Relaxed structures: YFe2GeP

A uniaxial stress strained YFe2GeP along [110]. Positive strain is tensile. The atoms and the rest of the lattice relaxed, so that the only stress is the imposed one.

YFe2GeP (I4mm), relaxed in r2SCAN (VASP):
{"group": "I4mm", "cell": {"a": 3.901, "c": 9.649}, "sites": [["Fe", "4b", 0, 0.5, 0.2601], ["Ge", "2a", 0, 0, 0.6312], ["P", "2a", 0, 0, 0.3614], ["Y", "2a", 0, 0, 0.9987]]}

YFe2GeP (I4mm), -2.4% uniaxial strain along [110], relaxed in r2SCAN (VASP):
{"group": "Fmm2", "cell": {"a": 5.384, "b": 5.536, "c": 9.74}, "sites": [["Fe", "8b", 0.25, 0.25, 0.2397], ["Ge", "4a", 0, 0, 0.3692], ["P", "4a", 0, 0, 0.6379], ["Y", "4a", 0, 0, 0.0019]]}

YFe2GeP (I4mm), -2.4% uniaxial strain along [110], relaxed in PBEsol (VASP):
{"group": "Fmm2", "cell": {"a": 5.35, "b": 5.498, "c": 9.687}, "sites": [["Fe", "8b", 0.25, 0.25, 0.2397], ["Ge", "4a", 0, 0, 0.3717], ["P", "4a", 0, 0, 0.6357], ["Y", "4a", 0, 0, 0.0017]]}

YFe2GeP (I4mm), -1.2% uniaxial strain along [110], relaxed in r2SCAN (VASP):
{"group": "Fmm2", "cell": {"a": 5.451, "b": 5.527, "c": 9.692}, "sites": [["Fe", "8b", 0.25, 0.25, 0.2398], ["Ge", "4a", 0, 0, 0.369], ["P", "4a", 0, 0, 0.6383], ["Y", "4a", 0, 0, 0.0016]]}

YFe2GeP (I4mm), -1.2% uniaxial strain along [110], relaxed in PBEsol (VASP):
{"group": "Fmm2", "cell": {"a": 5.416, "b": 5.49, "c": 9.638}, "sites": [["Fe", "8b", 0.25, 0.25, 0.2398], ["Ge", "4a", 0, 0, 0.3714], ["P", "4a", 0, 0, 0.6362], ["Y", "4a", 0, 0, 0.0014]]}

YFe2GeP (I4mm), +1.2% uniaxial strain along [110], relaxed in r2SCAN (VASP):
{"group": "Fmm2", "cell": {"a": 5.507, "b": 5.583, "c": 9.61}, "sites": [["Fe", "8b", 0.25, 0.25, 0.26], ["Ge", "4a", 0, 0, 0.6314], ["P", "4a", 0, 0, 0.361], ["Y", "4a", 0, 0, 0.999]]}

YFe2GeP (I4mm), +1.2% uniaxial strain along [110], relaxed in PBEsol (VASP):
{"group": "Fmm2", "cell": {"a": 5.472, "b": 5.548, "c": 9.552}, "sites": [["Fe", "8b", 0.25, 0.25, 0.2601], ["Ge", "4a", 0, 0, 0.6292], ["P", "4a", 0, 0, 0.3629], ["Y", "4a", 0, 0, 0.9992]]}

YFe2GeP (I4mm), +2.4% uniaxial strain along [110], relaxed in r2SCAN (VASP):
{"group": "Fmm2", "cell": {"a": 5.495, "b": 5.649, "c": 9.573}, "sites": [["Fe", "8b", 0.25, 0.25, 0.2599], ["Ge", "4a", 0, 0, 0.6316], ["P", "4a", 0, 0, 0.3607], ["Y", "4a", 0, 0, 0.9993]]}

YFe2GeP (I4mm), +2.4% uniaxial strain along [110], relaxed in PBEsol (VASP):
{"group": "Fmm2", "cell": {"a": 5.462, "b": 5.613, "c": 9.516}, "sites": [["Fe", "8b", 0.25, 0.25, 0.26], ["Ge", "4a", 0, 0, 0.6295], ["P", "4a", 0, 0, 0.3625], ["Y", "4a", 0, 0, 0.9994]]}

YFe2GeP (I4mm), +2.4% uniaxial strain along [110], other dimensions held, relaxed in r2SCAN (VASP):
{"group": "Fmm2", "cell": {"a": 5.517, "b": 5.649, "c": 9.649}, "sites": [["Fe", "8b", 0.25, 0.25, 0.26], ["Ge", "4a", 0, 0, 0.6324], ["P", "4a", 0, 0, 0.3601], ["Y", "4a", 0, 0, 0.9989]]}

YFe2GeP (I4mm), +2.4% uniaxial strain along [110], other dimensions held, relaxed in PBEsol (VASP):
{"group": "Fmm2", "cell": {"a": 5.482, "b": 5.613, "c": 9.593}, "sites": [["Fe", "8b", 0.25, 0.25, 0.2601], ["Ge", "4a", 0, 0, 0.6301], ["P", "4a", 0, 0, 0.3621], ["Y", "4a", 0, 0, 0.9991]]}
